Relaxed structures: V2IrC

In V2IrC, every Ir atom was replaced by Co, Pd or Pt. Each began in the structure of V2IrC, and the atoms and the lattice relaxed within its symmetry.

V2IrC (R3m), relaxed in r2SCAN-L (VASP):
{"group": "R3m", "cell": {"a": 2.85, "c": 19.694}, "sites": [["C", "3a", 0, 0, 0.6086], ["Ir", "3a", 0, 0, 0.4404], ["V", "3a", 0, 0, 0], ["V", "3a", 0, 0, 0.2173]]}

V2CoC (R3m), spin-polarized, relaxed in PBEsol (our DFT code):
{"group": "R3m", "cell": {"a": 2.803, "c": 18.471}, "sites": [["C", "3a", 0, 0, 0.6087], ["Co", "3a", 0, 0, 0.4406], ["V", "3a", 0, 0, 0.0039], ["V", "3a", 0, 0, 0.2132]]}

V2CoC (R3m), spin-polarized, relaxed in r2SCAN-L (VASP):
{"group": "R3m", "cell": {"a": 2.836, "c": 18.737}, "sites": [["C", "3a", 0, 0, 0.3911], ["Co", "3a", 0, 0, 0.5594], ["V", "3a", 0, 0, 0.7865], ["V", "3a", 0, 0, 0.9966]]}

V2PdC (R3m), relaxed in PBEsol (our DFT code):
{"group": "R3m", "cell": {"a": 2.863, "c": 19.449}, "sites": [["C", "3a", 0, 0, 0.3916], ["Pd", "3a", 0, 0, 0.5591], ["V", "3a", 0, 0, 0.0014], ["V", "3a", 0, 0, 0.7816]]}

V2PdC (R3m), relaxed in r2SCAN-L (VASP):
{"group": "R3m", "cell": {"a": 2.894, "c": 19.664}, "sites": [["C", "3a", 0, 0, 0.3915], ["Pd", "3a", 0, 0, 0.5591], ["V", "3a", 0, 0, 0.0015], ["V", "3a", 0, 0, 0.7815]]}

V2PtC (R3m), relaxed in PBEsol (our DFT code):
{"group": "R3m", "cell": {"a": 2.854, "c": 19.558}, "sites": [["C", "3a", 0, 0, 0.3916], ["Pt", "3a", 0, 0, 0.5593], ["V", "3a", 0, 0, 0.0013], ["V", "3a", 0, 0, 0.7815]]}

V2PtC (R3m), relaxed in r2SCAN-L (VASP):
{"group": "R3m", "cell": {"a": 2.89, "c": 19.7}, "sites": [["C", "3a", 0, 0, 0.6086], ["Pt", "3a", 0, 0, 0.4406], ["V", "3a", 0, 0, 0.2185], ["V", "3a", 0, 0, 0.9987]]}

V2PtC (R3m), relaxed in HSE06 (our DFT code):
{"group": "R3m", "cell": {"a": 2.855, "c": 19.514}, "sites": [["C", "3a", 0, 0, 0.6086], ["Pt", "3a", 0, 0, 0.4405], ["V", "3a", 0, 0, 0.2187], ["V", "3a", 0, 0, 0.9987]]}

V2CoC (R3m), held on the lattice of V2IrC, spin-polarized, relaxed in r2SCAN (our DFT code) (doubtful):
{"group": "R3m", "cell": {"a": 2.835, "c": 19.626}, "sites": [["C", "3a", 0, 0, 0.3908], ["Co", "3a", 0, 0, 0.5615], ["V", "3a", 0, 0, 0.7832], ["V", "3a", 0, 0, 0.9981]]}

V2CoC (R3m), held on the lattice of V2IrC, spin-polarized, relaxed in PBEsol (our DFT code):
{"group": "R3m", "cell": {"a": 2.817, "c": 19.554}, "sites": [["C", "3a", 0, 0, 0.6088], ["Co", "3a", 0, 0, 0.4399], ["V", "3a", 0, 0, 0.0021], ["V", "3a", 0, 0, 0.2155]]}
